Relaxed structures: CaClI

Hydrostatic pressure was applied to CaClI. The atoms and the lattice relaxed at each pressure.

CaClI (C2/m), relaxed in HSE06+D3 (VASP):
{"group": "C2/m", "cell": {"a": 14.388, "b": 4.335, "c": 7.422, "beta": 111.5}, "sites": [["Ca", "4i", 0.2488, 0.5, 0.2619], ["Cl", "4i", 0.1526, 0, 0.3433], ["I", "4i", 0.1132, 0.5, 0.8211]]}

CaClI (C2/m), relaxed in rVV10 (our DFT code):
{"group": "C2/m", "cell": {"a": 13.856, "b": 4.335, "c": 7.34, "beta": 112.1}, "sites": [["Ca", "4i", 0.248, 0, 0.2609], ["Cl", "4i", 0.1468, 0.5, 0.3385], ["I", "4i", 0.1048, 0, 0.813]]}

CaClI (C2/m), relaxed in PBEsol+D3 (SIESTA):
{"group": "C2/m", "cell": {"a": 13.516, "b": 4.277, "c": 7.189, "beta": 110.99}, "sites": [["Ca", "4i", 0.2465, 0, 0.2596], ["Cl", "4i", 0.1446, 0.5, 0.3423], ["I", "4i", 0.1049, 0, 0.8149]]}

CaClI (C2/m), at 0.5 GPa, relaxed in HSE06+D3 (VASP):
{"group": "C2/m", "cell": {"a": 13.964, "b": 4.316, "c": 7.356, "beta": 111.48}, "sites": [["Ca", "4i", 0.2485, 0, 0.2614], ["Cl", "4i", 0.1494, 0.5, 0.3423], ["I", "4i", 0.1091, 0, 0.8195]]}

CaClI (C2/m), at 0.5 GPa, relaxed in rVV10 (our DFT code):
{"group": "C2/m", "cell": {"a": 13.693, "b": 4.316, "c": 7.279, "beta": 112.36}, "sites": [["Ca", "4i", 0.2479, 0, 0.2604], ["Cl", "4i", 0.1451, 0.5, 0.3362], ["I", "4i", 0.1027, 0, 0.8102]]}

CaClI (C2/m), at 0.5 GPa, relaxed in r2SCAN+D3(BJ) (our DFT code):
{"group": "C2/m", "cell": {"a": 13.746, "b": 4.297, "c": 7.27, "beta": 111.55}, "sites": [["Ca", "4i", 0.2478, 0, 0.2604], ["Cl", "4i", 0.1471, 0.5, 0.3407], ["I", "4i", 0.1059, 0, 0.8153]]}

CaClI (C2/m), at 0.5 GPa, relaxed in PBEsol+D3 (SIESTA):
{"group": "C2/m", "cell": {"a": 13.371, "b": 4.259, "c": 7.125, "beta": 111.09}, "sites": [["Ca", "4i", 0.2468, 0, 0.2594], ["Cl", "4i", 0.1432, 0.5, 0.3401], ["I", "4i", 0.1029, 0, 0.813]]}

CaClI (C2/m), at 1 GPa, relaxed in HSE06+D3 (VASP):
{"group": "C2/m", "cell": {"a": 13.765, "b": 4.297, "c": 7.298, "beta": 112.1}, "sites": [["Ca", "4i", 0.2486, 0, 0.261], ["Cl", "4i", 0.1473, 0.5, 0.3388], ["I", "4i", 0.1063, 0, 0.8151]]}

CaClI (C2/m), at 1 GPa, relaxed in rVV10 (our DFT code):
{"group": "C2/m", "cell": {"a": 13.57, "b": 4.298, "c": 7.224, "beta": 112.59}, "sites": [["Ca", "4i", 0.248, 0, 0.26], ["Cl", "4i", 0.1437, 0.5, 0.334], ["I", "4i", 0.101, 0, 0.8078]]}

CaClI (C2/m), at 1 GPa, relaxed in r2SCAN+D3(BJ) (our DFT code):
{"group": "C2/m", "cell": {"a": 13.6, "b": 4.279, "c": 7.213, "beta": 111.89}, "sites": [["Ca", "4i", 0.2477, 0, 0.26], ["Cl", "4i", 0.1455, 0.5, 0.3382], ["I", "4i", 0.104, 0, 0.8122]]}

CaClI (C2/m), at 1 GPa, relaxed in PBEsol+D3 (SIESTA):
{"group": "C2/m", "cell": {"a": 13.253, "b": 4.242, "c": 7.07, "beta": 111.16}, "sites": [["Ca", "4i", 0.2465, 0, 0.259], ["Cl", "4i", 0.1418, 0.5, 0.3389], ["I", "4i", 0.1015, 0, 0.8109]]}

CaClI (C2/m), at 1.5 GPa, relaxed in HSE06+D3 (VASP):
{"group": "C2/m", "cell": {"a": 13.629, "b": 4.279, "c": 7.241, "beta": 112.66}, "sites": [["Ca", "4i", 0.2487, 0, 0.2606], ["Cl", "4i", 0.1457, 0.5, 0.3353], ["I", "4i", 0.1041, 0, 0.8111]]}

CaClI (C2/m), at 1.5 GPa, relaxed in rVV10 (our DFT code):
{"group": "C2/m", "cell": {"a": 13.461, "b": 4.28, "c": 7.169, "beta": 112.61}, "sites": [["Ca", "4i", 0.2482, 0, 0.2598], ["Cl", "4i", 0.1426, 0.5, 0.3325], ["I", "4i", 0.0996, 0, 0.8066]]}

CaClI (C2/m), at 1.5 GPa, relaxed in r2SCAN+D3(BJ) (our DFT code):
{"group": "C2/m", "cell": {"a": 13.421, "b": 4.266, "c": 7.156, "beta": 111.48}, "sites": [["Ca", "4i", 0.2473, 0, 0.2594], ["Cl", "4i", 0.1442, 0.5, 0.3388], ["I", "4i", 0.1024, 0, 0.8123]]}

CaClI (C2/m), at 1.5 GPa, relaxed in PBEsol+D3 (SIESTA):
{"group": "C2/m", "cell": {"a": 13.176, "b": 4.224, "c": 7.017, "beta": 111.37}, "sites": [["Ca", "4i", 0.2469, 0, 0.2588], ["Cl", "4i", 0.1408, 0.5, 0.3364], ["I", "4i", 0.1001, 0, 0.8088]]}

CaClI (C2/m), at 2 GPa, relaxed in HSE06+D3 (VASP):
{"group": "C2/m", "cell": {"a": 13.541, "b": 4.262, "c": 7.198, "beta": 113.25}, "sites": [["Ca", "4i", 0.2491, 0, 0.2606], ["Cl", "4i", 0.1444, 0.5, 0.3317], ["I", "4i", 0.1025, 0, 0.8077]]}

CaClI (C2/m), at 2 GPa, relaxed in rVV10 (our DFT code):
{"group": "C2/m", "cell": {"a": 13.353, "b": 4.266, "c": 7.116, "beta": 112.49}, "sites": [["Ca", "4i", 0.2483, 0, 0.2594], ["Cl", "4i", 0.1417, 0.5, 0.3316], ["I", "4i", 0.0984, 0, 0.8057]]}

CaClI (C2/m), at 2 GPa, relaxed in r2SCAN+D3(BJ) (our DFT code):
{"group": "C2/m", "cell": {"a": 13.312, "b": 4.25, "c": 7.106, "beta": 111.51}, "sites": [["Ca", "4i", 0.247, 0, 0.2589], ["Cl", "4i", 0.1429, 0.5, 0.3378], ["I", "4i", 0.1012, 0, 0.8105]]}

CaClI (C2/m), at 2 GPa, relaxed in PBEsol+D3 (SIESTA):
{"group": "C2/m", "cell": {"a": 13.072, "b": 4.211, "c": 6.968, "beta": 111.19}, "sites": [["Ca", "4i", 0.2463, 0, 0.2582], ["Cl", "4i", 0.1396, 0.5, 0.3366], ["I", "4i", 0.0993, 0, 0.8076]]}
